Relaxed structures: SnGe3O8

In SnGe3O8, one O atom in 32 (site 3 of 4) was replaced by N, Cl or Se. All runs used one cell of 48 atoms, in which the atoms and the lattice relaxed.

SnGe3O8 (P2/m), relaxed in r2SCAN+D3(BJ)-ATM:
{"group": "P2/m", "cell": {"a": 4.475, "b": 2.955, "c": 9.005, "beta": 90.34}, "sites": [["Ge", "1a", 0, 0, 0], ["Ge", "2n", 0.4995, 0.5, 0.7615], ["O", "2m", 0.3036, 0, 0.8545], ["O", "2m", 0.3143, 0, 0.3322], ["O", "2n", 0.1926, 0.5, 0.094], ["O", "2n", 0.2137, 0.5, 0.6071], ["Sn", "1c", 0, 0, 0.5]]}

SnGe3O8 (P2/m), relaxed in HSE06:
{"group": "P2/m", "cell": {"a": 4.479, "b": 2.948, "c": 9.018, "beta": 90.34}, "sites": [["Ge", "1a", 0, 0, 0], ["Ge", "2n", 0.4994, 0.5, 0.7614], ["O", "2m", 0.3034, 0, 0.8539], ["O", "2m", 0.3145, 0, 0.3319], ["O", "2n", 0.1929, 0.5, 0.0934], ["O", "2n", 0.2135, 0.5, 0.6065], ["Sn", "1c", 0, 0, 0.5]]}

SnGe3O8 (P2/m), relaxed in HISS:
{"group": "P2/m", "cell": {"a": 4.451, "b": 2.931, "c": 8.941, "beta": 90.34}, "sites": [["Ge", "1a", 0, 0, 0], ["Ge", "2n", 0.4993, 0.5, 0.7614], ["O", "2m", 0.3046, 0, 0.8549], ["O", "2m", 0.3161, 0, 0.333], ["O", "2n", 0.1917, 0.5, 0.0944], ["O", "2n", 0.2116, 0.5, 0.6078], ["Sn", "1c", 0, 0, 0.5]]}

N substituting for O (site 3 of 4) in SnGe3O8 (P2/m), 1 in 32, spin-polarized, relaxed in r2SCAN:
48
Lattice="-4.4951 -5.9266 -0.016 -4.4951 5.9266 -0.016 4.4633 0 -9.0128" pbc="T T T"
Ge 0.002 0 -9.007
Ge 4.453 0 -9.008
O -0.892 -4.447 -8.173
O -0.882 -1.492 -8.168
O -0.882 1.492 -8.168
O -0.892 4.447 -8.173
O 1.344 -2.967 -7.712
O -3.145 0 -7.74
O 1.349 0 -7.705
O 1.344 2.967 -7.712
Ge -2.273 -1.484 -6.885
Ge 2.223 -1.487 -6.859
Ge -2.273 1.484 -6.885
Ge 2.223 1.487 -6.859
O -1.443 -2.966 -6.024
O -5.938 0 -6.044
O -1.444 0 -6.036
O -1.443 2.966 -6.024
O -3.559 -1.483 -5.501
O 0.928 -1.484 -5.489
O -3.559 1.483 -5.501
O 0.928 1.484 -5.489
Sn -0.017 -2.963 -4.515
Sn -4.504 0 -4.541
Sn -0.024 0 -4.521
Sn -0.017 2.963 -4.515
O -5.458 -1.476 -3.569
O -0.98 -1.483 -3.559
O -5.458 1.476 -3.569
O -0.98 1.483 -3.559
O -3.091 -2.963 -3.015
O -3.097 0 -3.003
O 1.386 0 -3.023
O -3.091 2.963 -3.015
Ge -6.761 -1.493 -2.188
Ge -2.247 -1.481 -2.159
Ge -6.761 1.493 -2.188
Ge -2.247 1.481 -2.159
O -5.864 -2.979 -1.338
N -5.856 0 -1.324
O -1.373 0 -1.316
O -5.864 2.979 -1.338
O -3.644 -4.449 -0.862
O -3.62 -1.493 -0.854
O -3.62 1.493 -0.854
O -3.644 4.449 -0.862
Ge -4.498 -2.967 -0.016
Ge -4.498 2.967 -0.016

N substituting for O (site 3 of 4) in SnGe3O8 (P2/m), 1 in 32, spin-polarized, relaxed in PBEsol:
48
Lattice="-4.512 -5.9535 -0.0133 -4.512 5.9535 -0.0133 4.4854 0 -9.0417" pbc="T T T"
Ge 0.002 0 -9.04
Ge 4.474 0 -9.036
O -0.887 -4.467 -8.195
O -0.879 -1.499 -8.193
O -0.879 1.499 -8.193
O -0.887 4.467 -8.195
O -3.151 0 -7.758
O 1.356 -2.98 -7.735
O 1.358 0 -7.731
O 1.356 2.98 -7.735
Ge -2.277 -1.491 -6.902
Ge 2.234 -1.493 -6.881
Ge -2.277 1.491 -6.902
Ge 2.234 1.493 -6.881
O -5.96 0 -6.058
O -1.448 0 -6.051
O -1.448 -2.979 -6.04
O -1.448 2.979 -6.04
O -3.571 -1.49 -5.512
O 0.931 -1.49 -5.504
O -3.571 1.49 -5.512
O 0.931 1.49 -5.504
Sn -4.519 0 -4.552
Sn -0.012 -2.976 -4.527
Sn -0.019 0 -4.533
Sn -0.012 2.976 -4.527
O -5.473 -1.483 -3.579
O -0.978 -1.49 -3.571
O -5.473 1.483 -3.579
O -0.978 1.49 -3.571
O -3.095 -2.979 -3.022
O -3.102 0 -3.013
O 1.397 0 -3.031
O -3.095 2.979 -3.022
Ge -6.779 -1.496 -2.185
Ge -2.255 -1.488 -2.165
Ge -6.779 1.496 -2.185
Ge -2.255 1.488 -2.165
O -5.888 -2.993 -1.338
N -5.878 0 -1.325
O -1.381 0 -1.319
O -5.888 2.993 -1.338
O -3.662 -4.469 -0.862
O -3.638 -1.501 -0.857
O -3.638 1.501 -0.857
O -3.662 4.469 -0.862
Ge -4.516 -2.981 -0.013
Ge -4.516 2.981 -0.013

N substituting for O (site 3 of 4) in SnGe3O8 (P2/m), 1 in 32, spin-polarized, relaxed in r2SCAN+D3(BJ)-ATM:
48
Lattice="-4.4861 -5.9201 -0.0157 -4.4861 5.9201 -0.0157 4.4549 0 -8.996" pbc="T T T"
Ge 0.003 0 -8.989
Ge 4.444 0 -8.991
O -0.89 -4.442 -8.157
O -0.88 -1.49 -8.152
O -0.88 1.49 -8.152
O -0.89 4.442 -8.157
O 1.342 -2.963 -7.698
O -3.138 0 -7.726
O 1.346 0 -7.691
O 1.342 2.963 -7.698
Ge -2.268 -1.483 -6.872
Ge -2.268 1.483 -6.872
Ge 2.219 -1.485 -6.847
Ge 2.219 1.485 -6.847
O -1.438 -2.963 -6.013
O -5.924 0 -6.032
O -1.439 0 -6.024
O -1.438 2.963 -6.013
O -3.55 -1.482 -5.491
O 0.927 -1.482 -5.479
O -3.55 1.482 -5.491
O 0.927 1.482 -5.479
Sn -0.016 -2.96 -4.507
Sn -4.495 0 -4.532
Sn -0.023 0 -4.513
Sn -0.016 2.96 -4.507
O -5.449 -1.475 -3.562
O -0.979 -1.481 -3.552
O -5.449 1.475 -3.562
O -0.979 1.481 -3.552
O -3.086 -2.959 -3.009
O -3.092 0 -2.997
O 1.382 0 -3.017
O -3.086 2.959 -3.009
Ge -6.747 -1.491 -2.183
Ge -2.243 -1.479 -2.154
Ge -6.747 1.491 -2.183
Ge -2.243 1.479 -2.154
O -5.852 -2.976 -1.334
N -5.843 0 -1.32
O -1.37 0 -1.313
O -5.852 2.976 -1.334
O -3.636 -4.444 -0.86
O -3.612 -1.491 -0.853
O -3.612 1.491 -0.853
O -3.636 4.444 -0.86
Ge -4.489 -2.963 -0.016
Ge -4.489 2.963 -0.016

N substituting for O (site 3 of 4) in SnGe3O8 (P2/m), 1 in 32, spin-polarized, relaxed in HSE06:
48
Lattice="-4.4922 -5.9089 -0.0164 -4.4922 5.9089 -0.0164 4.4595 0 -9.005" pbc="T T T"
Ge 0.003 0 -8.997
Ge 4.449 0 -9
O -0.891 -4.434 -8.168
O -0.881 -1.487 -8.163
O -0.881 1.487 -8.163
O -0.891 4.434 -8.168
O 1.344 -2.958 -7.703
O -3.143 0 -7.732
O 1.348 0 -7.696
O 1.344 2.958 -7.703
Ge -2.272 -1.48 -6.879
Ge 2.22 -1.483 -6.853
Ge -2.272 1.48 -6.879
Ge 2.22 1.483 -6.853
O -1.445 -2.957 -6.019
O -5.937 0 -6.039
O -1.446 0 -6.03
O -1.445 2.957 -6.019
O -3.56 -1.479 -5.495
O 0.924 -1.479 -5.482
O -3.56 1.479 -5.495
O 0.924 1.479 -5.482
Sn -0.018 -2.954 -4.512
Sn -4.502 0 -4.538
Sn -0.024 0 -4.517
Sn -0.018 2.954 -4.512
O -5.452 -1.472 -3.568
O -0.975 -1.479 -3.557
O -5.452 1.472 -3.568
O -0.975 1.479 -3.557
O -3.087 -2.952 -3.014
O -3.092 0 -3.002
O 1.387 0 -3.02
O -3.087 2.952 -3.014
Ge -6.759 -1.491 -2.19
Ge -2.246 -1.476 -2.157
Ge -6.759 1.491 -2.19
Ge -2.246 1.476 -2.157
O -5.862 -2.97 -1.339
N -5.853 0 -1.325
O -1.373 0 -1.317
O -5.862 2.97 -1.339
O -3.642 -4.435 -0.86
O -3.619 -1.488 -0.853
O -3.619 1.488 -0.853
O -3.642 4.435 -0.86
Ge -4.495 -2.957 -0.017
Ge -4.495 2.957 -0.017

N substituting for O (site 3 of 4) in SnGe3O8 (P2/m), 1 in 32, spin-polarized, relaxed in HISS:
48
Lattice="-4.4586 -5.8725 -0.0166 -4.4586 5.8725 -0.0166 4.4253 0 -8.9369" pbc="T T T"
Ge 0.002 0 -8.928
Ge 4.416 0 -8.932
O -0.887 -4.406 -8.106
O -0.876 -1.478 -8.099
O -0.876 1.478 -8.099
O -0.887 4.406 -8.106
O -3.121 0 -7.676
O 1.333 -2.94 -7.647
O 1.338 0 -7.639
O 1.333 2.94 -7.647
Ge -2.256 -1.471 -6.828
Ge 2.204 -1.473 -6.801
Ge -2.256 1.471 -6.828
Ge 2.204 1.473 -6.801
O -1.434 -2.939 -5.972
O -5.891 0 -5.992
O -1.435 0 -5.983
O -1.434 2.939 -5.972
O -3.533 -1.47 -5.457
O -3.533 1.47 -5.457
O 0.917 -1.47 -5.444
O 0.917 1.47 -5.444
Sn -0.019 -2.936 -4.479
Sn -4.469 0 -4.504
Sn -0.025 0 -4.484
Sn -0.019 2.936 -4.479
O -5.413 -1.463 -3.54
O -0.969 -1.469 -3.527
O -5.413 1.463 -3.54
O -0.969 1.469 -3.527
O -3.066 -2.934 -2.995
O -3.07 0 -2.982
O 1.375 0 -3
O -3.066 2.934 -2.995
Ge -6.709 -1.482 -2.175
Ge -6.709 1.482 -2.175
Ge -2.229 -1.467 -2.141
Ge -2.229 1.467 -2.141
O -5.818 -2.951 -1.328
N -5.81 0 -1.314
O -1.362 0 -1.306
O -5.818 2.951 -1.328
O -3.613 -4.407 -0.855
O -3.613 4.407 -0.855
O -3.589 -1.478 -0.847
O -3.589 1.478 -0.847
Ge -4.461 -2.939 -0.017
Ge -4.461 2.939 -0.017

Cl substituting for O (site 3 of 4) in SnGe3O8 (P2/m), 1 in 32, relaxed in r2SCAN:
48
Lattice="-4.5514 -5.9843 -0.0664 -4.5514 5.9843 -0.0664 4.4183 0 -9.0797" pbc="T T T"
Ge -0.122 -2.98 -9.131
Ge -0.122 2.98 -9.131
Ge 0.125 0 -8.888
O -0.977 -4.479 -8.289
O -0.977 4.479 -8.289
O -0.918 -1.495 -8.229
O -0.918 1.495 -8.229
O -3.259 0 -7.91
O 1.308 -3.007 -7.784
O 1.308 3.007 -7.784
O 1.401 0 -7.673
Ge -2.398 -1.488 -7.008
Ge -2.398 1.488 -7.008
Ge -2.303 -4.459 -6.927
Ge -2.303 4.459 -6.927
O -6.027 0 -6.158
O -1.528 -2.966 -6.117
O -1.545 0 -6.142
O -1.528 2.966 -6.117
O -3.68 -1.483 -5.615
O -3.68 1.483 -5.615
O 0.899 -1.502 -5.531
O 0.899 1.502 -5.531
Sn -0.105 -2.998 -4.625
Sn -4.614 0 -4.607
Sn -0.103 0 -4.615
Sn -0.105 2.998 -4.625
O -5.673 -1.517 -3.754
O -5.673 1.517 -3.754
O -1.022 -1.497 -3.62
O -1.022 1.497 -3.62
O -3.25 -2.871 -3.132
O -3.172 0 -3.052
O 1.319 0 -3.053
O -3.25 2.871 -3.132
Ge -2.487 -4.33 -2.383
Ge -2.487 4.33 -2.383
Ge -2.276 -1.466 -2.196
Ge -2.276 1.466 -2.196
O -5.994 -2.991 -1.47
O -5.994 2.991 -1.47
Cl -5.884 0 -1.394
O -1.391 0 -1.345
O -3.737 -4.455 -0.962
O -3.737 4.455 -0.962
O -3.613 -1.486 -0.832
O -3.613 1.486 -0.832
Ge -0.004 0 -0.001

Cl substituting for O (site 3 of 4) in SnGe3O8 (P2/m), 1 in 32, relaxed in PBEsol:
48
Lattice="-4.5636 -6.0098 -0.0648 -4.5636 6.0098 -0.0648 4.434 0 -9.1118" pbc="T T T"
Ge -0.122 -2.991 -9.165
Ge -0.122 2.991 -9.165
Ge 0.127 0 -8.916
O -0.975 -4.497 -8.319
O -0.921 -1.499 -8.263
O -0.921 1.499 -8.263
O -0.975 4.497 -8.319
O -3.263 0 -7.934
O 1.314 -3.017 -7.808
O 1.314 3.017 -7.808
O 1.408 0 -7.693
Ge -2.403 -1.494 -7.031
Ge -2.403 1.494 -7.031
Ge -2.306 -4.476 -6.949
Ge -2.306 4.476 -6.949
O -6.038 0 -6.18
O -1.545 0 -6.167
O -1.528 -2.975 -6.14
O -1.528 2.975 -6.14
O -3.688 -1.489 -5.627
O -3.688 1.489 -5.627
O 0.907 -1.508 -5.543
O 0.907 1.508 -5.543
Sn -0.103 -3.01 -4.641
Sn -4.625 0 -4.619
Sn -0.1 0 -4.63
Sn -0.103 3.01 -4.641
O -5.687 -1.523 -3.769
O -5.687 1.523 -3.769
O -1.02 -1.503 -3.633
O -1.02 1.503 -3.633
O -3.259 -2.881 -3.137
O -3.178 0 -3.059
O 1.324 0 -3.059
O -3.259 2.881 -3.137
Ge -2.494 -4.349 -2.389
Ge -2.494 4.349 -2.389
Ge -2.281 -1.472 -2.202
Ge -2.281 1.472 -2.202
O -6.009 -3.003 -1.474
O -6.009 3.003 -1.474
Cl -5.892 0 -1.407
O -1.396 0 -1.349
O -3.745 -4.475 -0.96
O -3.745 4.475 -0.96
O -3.626 -1.491 -0.832
O -3.626 1.491 -0.832
Ge -0.002 0 0

Cl substituting for O (site 3 of 4) in SnGe3O8 (P2/m), 1 in 32, relaxed in r2SCAN+D3(BJ)-ATM:
48
Lattice="-4.5411 -5.978 -0.0656 -4.5411 5.978 -0.0656 4.4098 0 -9.0623" pbc="T T T"
Ge -0.122 -2.977 -9.114
Ge -0.122 2.977 -9.114
Ge 0.125 0 -8.87
O -0.974 -4.474 -8.272
O -0.974 4.474 -8.272
O -0.916 -1.493 -8.213
O -0.916 1.493 -8.213
O -3.25 0 -7.895
O 1.305 -3.004 -7.77
O 1.305 3.004 -7.77
O 1.399 0 -7.657
Ge -2.392 -1.487 -6.995
Ge -2.392 1.487 -6.995
Ge -2.297 -4.454 -6.913
Ge -2.297 4.454 -6.913
O -1.522 -2.962 -6.105
O -6.01 0 -6.145
O -1.539 0 -6.13
O -1.522 2.962 -6.105
O -3.67 -1.481 -5.604
O -3.67 1.481 -5.604
O 0.9 -1.5 -5.52
O 0.9 1.5 -5.52
Sn -0.103 -2.995 -4.616
Sn -4.602 0 -4.596
Sn -0.102 0 -4.606
Sn -0.103 2.995 -4.616
O -5.662 -1.515 -3.746
O -5.662 1.515 -3.746
O -1.02 -1.496 -3.611
O -1.02 1.496 -3.611
O -3.244 -2.867 -3.124
O -3.244 2.867 -3.124
O -3.166 0 -3.046
O 1.314 0 -3.047
Ge -2.482 -4.326 -2.377
Ge -2.482 4.326 -2.377
Ge -2.271 -1.465 -2.19
Ge -2.271 1.465 -2.19
O -5.977 -2.987 -1.464
O -5.977 2.987 -1.464
Cl -5.868 0 -1.392
O -1.387 0 -1.341
O -3.727 -4.451 -0.96
O -3.727 4.451 -0.96
O -3.603 -1.485 -0.83
O -3.603 1.485 -0.83
Ge -0.003 0 -0.001

Se substituting for O (site 3 of 4) in SnGe3O8 (P2/m), 1 in 32, relaxed in r2SCAN:
48
Lattice="-4.5315 -5.9718 -0.0554 -4.5315 5.9718 -0.0554 4.4207 0 -9.1214" pbc="T T T"
Ge -0.107 -2.985 -9.162
Ge -4.651 0 -9.211
Ge -0.107 2.985 -9.162
Ge 0.053 0 -8.887
O -0.97 -4.476 -8.305
O -0.97 4.476 -8.305
O -0.92 -1.526 -8.246
O -0.92 1.526 -8.246
O -3.23 0 -7.91
O 1.294 -3.008 -7.785
O 1.294 3.008 -7.785
O 1.366 0 -7.706
Ge -2.377 -1.493 -7.012
Ge -2.377 1.493 -7.012
Ge -2.295 -4.451 -6.949
Ge -2.295 4.451 -6.949
O -5.994 0 -6.201
O -1.509 0 -6.182
O -1.507 -2.96 -6.148
O -1.507 2.96 -6.148
O -3.633 -1.467 -5.603
O 0.893 -1.488 -5.563
O -3.633 1.467 -5.603
O 0.893 1.488 -5.563
Sn -0.069 -2.985 -4.645
Sn -4.618 0 -4.601
Sn -0.113 0 -4.616
Sn -0.069 2.985 -4.645
O -5.705 -1.554 -3.895
O -5.705 1.554 -3.895
O -1.023 -1.509 -3.644
O -1.023 1.509 -3.644
O -3.233 -2.893 -3.082
O -3.085 0 -3.079
O 1.258 0 -3.077
O -3.233 2.893 -3.082
Ge -2.463 -4.354 -2.323
Ge -2.463 4.354 -2.323
Ge -2.249 -1.472 -2.179
Ge -2.249 1.472 -2.179
Se -5.578 0 -1.657
O -5.921 -3.019 -1.454
O -5.921 3.019 -1.454
O -1.37 0 -1.339
O -3.719 -4.459 -0.902
O -3.719 4.459 -0.902
O -3.547 -1.537 -0.778
O -3.547 1.537 -0.778

Se substituting for O (site 3 of 4) in SnGe3O8 (P2/m), 1 in 32, relaxed in PBEsol:
48
Lattice="-4.5421 -5.9964 -0.0501 -4.5421 5.9964 -0.0501 4.4422 0 -9.1695" pbc="T T T"
Ge -0.099 -2.997 -9.208
Ge -0.099 2.997 -9.208
Ge 4.429 0 -9.141
Ge 0.045 0 -8.918
O -0.966 -4.494 -8.346
O -0.928 -1.532 -8.296
O -0.928 1.532 -8.296
O -0.966 4.494 -8.346
O -3.231 0 -7.935
O 1.299 -3.015 -7.817
O 1.299 3.015 -7.817
O 1.371 0 -7.738
Ge -2.296 -4.467 -6.979
Ge -2.376 -1.5 -7.04
Ge -2.376 1.5 -7.04
Ge -2.296 4.467 -6.979
O -1.499 -2.971 -6.179
O -5.997 0 -6.234
O -1.497 0 -6.217
O -1.499 2.971 -6.179
O -3.628 -1.476 -5.619
O 0.903 -1.493 -5.582
O -3.628 1.476 -5.619
O 0.903 1.493 -5.582
Sn -0.061 -2.998 -4.663
Sn -0.061 2.998 -4.663
Sn -4.622 0 -4.631
Sn -0.109 0 -4.633
O -5.714 -1.555 -3.917
O -5.714 1.555 -3.917
O -1.02 -1.518 -3.662
O -1.02 1.518 -3.662
O -3.237 -2.908 -3.084
O -3.079 0 -3.096
O 1.262 0 -3.082
O -3.237 2.908 -3.084
Ge -2.467 -4.378 -2.319
Ge -2.467 4.378 -2.319
Ge -2.251 -1.48 -2.185
Ge -2.251 1.48 -2.185
Se -5.534 0 -1.705
O -5.93 -3.031 -1.455
O -5.93 3.031 -1.455
O -1.373 0 -1.344
O -3.719 -4.483 -0.887
O -3.719 4.483 -0.887
O -3.561 -1.543 -0.778
O -3.561 1.543 -0.778

Se substituting for O (site 3 of 4) in SnGe3O8 (P2/m), 1 in 32, relaxed in r2SCAN+D3(BJ)-ATM:
48
Lattice="-4.5204 -5.965 -0.0551 -4.5204 5.965 -0.0551 4.4101 0 -9.1017" pbc="T T T"
Ge -4.639 0 -9.192
Ge -0.106 -2.981 -9.143
Ge -0.106 2.981 -9.143
Ge 0.054 0 -8.867
O -0.968 -4.471 -8.288
O -0.968 4.471 -8.288
O -0.919 -1.524 -8.229
O -0.919 1.524 -8.229
O -3.223 0 -7.894
O 1.289 -3.004 -7.768
O 1.289 3.004 -7.768
O 1.363 0 -7.688
Ge -2.372 -1.491 -6.997
Ge -2.372 1.491 -6.997
Ge -2.288 -4.446 -6.934
Ge -2.288 4.446 -6.934
O -5.975 0 -6.187
O -1.503 0 -6.169
O -1.501 -2.956 -6.135
O -1.501 2.956 -6.135
O -3.622 -1.464 -5.59
O -3.622 1.464 -5.59
O 0.893 -1.486 -5.55
O 0.893 1.486 -5.55
Sn -0.068 -2.982 -4.635
Sn -4.607 0 -4.587
Sn -0.114 0 -4.607
Sn -0.068 2.982 -4.635
O -5.697 -1.553 -3.888
O -5.697 1.553 -3.888
O -1.022 -1.508 -3.636
O -1.022 1.508 -3.636
O -3.228 -2.887 -3.073
O -3.078 0 -3.074
O 1.252 0 -3.069
O -3.228 2.887 -3.073
Ge -2.457 -4.349 -2.319
Ge -2.457 4.349 -2.319
Ge -2.243 -1.471 -2.174
Ge -2.243 1.471 -2.174
Se -5.564 0 -1.654
O -5.904 -3.014 -1.45
O -5.904 3.014 -1.45
O -1.365 0 -1.337
O -3.709 -4.453 -0.9
O -3.709 4.453 -0.9
O -3.535 -1.535 -0.775
O -3.535 1.535 -0.775

Se substituting for O (site 3 of 4) in SnGe3O8 (P2/m), 1 in 32, relaxed in HSE06:
48
Lattice="-4.53 -5.9511 -0.0551 -4.53 5.9511 -0.0551 4.4196 0 -9.1119" pbc="T T T"
Ge -0.107 -2.974 -9.153
Ge -4.65 0 -9.201
Ge -0.107 2.974 -9.153
Ge 0.053 0 -8.877
O -0.967 -4.461 -8.297
O -0.967 4.461 -8.297
O -0.919 -1.52 -8.239
O -0.919 1.52 -8.239
O -3.228 0 -7.899
O 1.296 -2.996 -7.775
O 1.296 2.996 -7.775
O 1.366 0 -7.699
Ge -2.376 -1.487 -7.003
Ge -2.376 1.487 -7.003
Ge -2.295 -4.435 -6.942
Ge -2.295 4.435 -6.942
O -5.997 0 -6.195
O -1.51 0 -6.173
O -1.508 -2.951 -6.141
O -1.508 2.951 -6.141
O -3.633 -1.463 -5.596
O 0.889 -1.483 -5.556
O -3.633 1.463 -5.596
O 0.889 1.483 -5.556
Sn -0.071 -2.974 -4.641
Sn -4.615 0 -4.598
Sn -0.11 0 -4.609
Sn -0.071 2.974 -4.641
O -5.689 -1.547 -3.885
O -5.689 1.547 -3.885
O -1.018 -1.503 -3.641
O -1.018 1.503 -3.641
O -3.225 -2.886 -3.082
O -3.084 0 -3.072
O 1.265 0 -3.076
O -3.225 2.886 -3.082
Ge -2.462 -4.339 -2.318
Ge -2.462 4.339 -2.318
Ge -2.25 -1.467 -2.176
Ge -2.25 1.467 -2.176
Se -5.575 0 -1.658
O -5.924 -3.011 -1.451
O -5.924 3.011 -1.451
O -1.372 0 -1.338
O -3.72 -4.444 -0.9
O -3.72 4.444 -0.9
O -3.554 -1.532 -0.781
O -3.554 1.532 -0.781

Se substituting for O (site 3 of 4) in SnGe3O8 (P2/m), 1 in 32, relaxed in HISS:
48
Lattice="-4.4963 -5.9168 -0.0557 -4.4963 5.9168 -0.0557 4.3846 0 -9.0306" pbc="T T T"
Ge -0.109 -2.957 -9.074
Ge -0.109 2.957 -9.074
Ge 4.377 0 -9.014
Ge 0.056 0 -8.803
O -0.96 -4.436 -8.222
O -0.908 -1.512 -8.16
O -0.908 1.512 -8.16
O -0.96 4.436 -8.222
O -3.205 0 -7.836
O 1.287 -2.98 -7.712
O 1.287 2.98 -7.712
O 1.358 0 -7.635
Ge -2.277 -4.41 -6.881
Ge -2.36 -1.479 -6.944
Ge -2.36 1.479 -6.944
Ge -2.277 4.41 -6.881
O -1.5 -2.934 -6.083
O -5.954 0 -6.133
O -1.503 0 -6.113
O -1.5 2.934 -6.083
O -3.611 -1.454 -5.554
O -3.611 1.454 -5.554
O 0.883 -1.476 -5.51
O 0.883 1.476 -5.51
Sn -0.072 -2.957 -4.6
Sn -4.579 0 -4.553
Sn -0.111 0 -4.572
Sn -0.072 2.957 -4.6
O -5.643 -1.538 -3.841
O -5.643 1.538 -3.841
O -1.011 -1.492 -3.604
O -1.011 1.492 -3.604
O -3.2 -2.87 -3.063
O 1.258 0 -3.055
O -3.2 2.87 -3.063
O -3.071 0 -3.048
Ge -2.443 -4.313 -2.303
Ge -2.443 4.313 -2.303
Ge -2.235 -1.458 -2.159
Ge -2.235 1.458 -2.159
Se -5.565 0 -1.616
O -5.882 -2.994 -1.434
O -5.882 2.994 -1.434
O -1.364 0 -1.325
O -3.699 -4.415 -0.903
O -3.699 4.415 -0.903
O -3.526 -1.524 -0.779
O -3.526 1.524 -0.779
